Relaxed structures: Rb2PbCdCl6

Hydrostatic pressure was applied to Rb2PbCdCl6. The atoms and the lattice relaxed at each pressure.

Rb2PbCdCl6 (P4/mmm), at 1.5 GPa, relaxed in PBEsol (VASP):
{"group": "P4/mmm", "cell": {"a": 5.366, "c": 10.489}, "sites": [["Cd", "1c", 0.5, 0.5, 0], ["Cl", "2e", 0, 0.5, 0.5], ["Cl", "2f", 0, 0.5, 0], ["Cl", "2h", 0.5, 0.5, 0.2355], ["Pb", "1d", 0.5, 0.5, 0.5], ["Rb", "2g", 0, 0, 0.2275]]}

Rb2PbCdCl6 (P4/mmm), at 3 GPa, relaxed in PBEsol (VASP):
{"group": "P4/mmm", "cell": {"a": 5.295, "c": 10.359}, "sites": [["Cd", "1c", 0.5, 0.5, 0], ["Cl", "2e", 0, 0.5, 0.5], ["Cl", "2f", 0, 0.5, 0], ["Cl", "2h", 0.5, 0.5, 0.2365], ["Pb", "1d", 0.5, 0.5, 0.5], ["Rb", "2g", 0, 0, 0.2305]]}

Rb2PbCdCl6 (P4/mmm), at 4.5 GPa, relaxed in PBEsol (VASP):
{"group": "P4/mmm", "cell": {"a": 5.236, "c": 10.251}, "sites": [["Cd", "1c", 0.5, 0.5, 0], ["Cl", "2e", 0, 0.5, 0.5], ["Cl", "2f", 0, 0.5, 0], ["Cl", "2h", 0.5, 0.5, 0.2371], ["Pb", "1d", 0.5, 0.5, 0.5], ["Rb", "2g", 0, 0, 0.2326]]}
